Relaxed structures: AuPS2

In AuPS2, every P atom was replaced by As or Sb. Each began in the structure of AuPS2, and the atoms and the lattice relaxed within its symmetry.

AuPS2 (Cm), relaxed in rev-vdW-DF2 (Quantum ESPRESSO):
{"group": "Cm", "cell": {"a": 11.46, "b": 3.631, "c": 4.306, "beta": 103.11}, "sites": [["Au", "2a", 0.0012, 0, 0.9932], ["P", "2a", 0.4397, 0, 0.2788], ["S", "2a", 0.0812, 0.5, 0.7017], ["S", "2a", 0.2807, 0, 0.3781]]}

AuPS2 (Cm), relaxed in LDA (SIESTA):
{"group": "Cm", "cell": {"a": 10.97, "b": 3.59, "c": 4.233, "beta": 103.83}, "sites": [["Au", "2a", 0.0016, 0, 0.9874], ["P", "2a", 0.4386, 0, 0.2733], ["S", "2a", 0.088, 0.5, 0.7023], ["S", "2a", 0.2747, 0, 0.3888]]}

AuAsS2 (Cm), relaxed in rev-vdW-DF2 (Quantum ESPRESSO):
{"group": "Cm", "cell": {"a": 11.14, "b": 3.78, "c": 4.416, "beta": 102.87}, "sites": [["As", "2a", 0.4376, 0, 0.2618], ["Au", "2a", 0.0079, 0, 0.9779], ["S", "2a", 0.0893, 0.5, 0.7106], ["S", "2a", 0.2682, 0, 0.4014]]}

AuAsS2 (Cm), relaxed in LDA (SIESTA) (doubtful: it relaxed to a cell whose proportions differ from the given one's by over 8%):
{"group": "Cm", "cell": {"a": 10.331, "b": 3.827, "c": 4.297, "beta": 104.54}, "sites": [["As", "2a", 0.4316, 0, 0.2393], ["Au", "2a", 0.0127, 0, 0.9651], ["S", "2a", 0.101, 0.5, 0.708], ["S", "2a", 0.2576, 0, 0.4395]]}

AuSbS2 (Cm), relaxed in rev-vdW-DF2 (Quantum ESPRESSO):
{"group": "Cm", "cell": {"a": 11.922, "b": 4.088, "c": 4.012, "beta": 106.94}, "sites": [["Au", "2a", 0.4784, 0.5, 0.0334], ["S", "2a", 0.2301, 0.5, 0.5198], ["S", "2a", 0.4045, 0, 0.2616], ["Sb", "2a", 0.0841, 0.5, 0.8334]]}

AuAsS2 (Cm), held on the lattice of AuPS2, relaxed in r2SCAN+D3(BJ) (VASP):
{"group": "Cm", "cell": {"a": 11.518, "b": 3.586, "c": 4.294, "beta": 103.16}, "sites": [["As", "2a", 0.4353, 0, 0.2675], ["Au", "2a", 0.0054, 0, 0.9767], ["S", "2a", 0.0877, 0.5, 0.7045], ["S", "2a", 0.2745, 0, 0.4032]]}

AuAsS2 (Cm), held on the lattice of AuPS2, relaxed in rev-vdW-DF2 (Quantum ESPRESSO):
{"group": "Cm", "cell": {"a": 11.456, "b": 3.631, "c": 4.306, "beta": 103.09}, "sites": [["As", "2a", 0.4344, 0, 0.2631], ["Au", "2a", 0.006, 0, 0.9729], ["S", "2a", 0.0906, 0.5, 0.7042], ["S", "2a", 0.2718, 0, 0.4115]]}

AuAsS2 (Cm), held on the lattice of AuPS2, relaxed in LDA (SIESTA):
{"group": "Cm", "cell": {"a": 10.961, "b": 3.59, "c": 4.234, "beta": 103.78}, "sites": [["As", "2a", 0.4309, 0, 0.2541], ["Au", "2a", 0.0091, 0, 0.9632], ["S", "2a", 0.0991, 0.5, 0.7005], ["S", "2a", 0.2638, 0, 0.434]]}
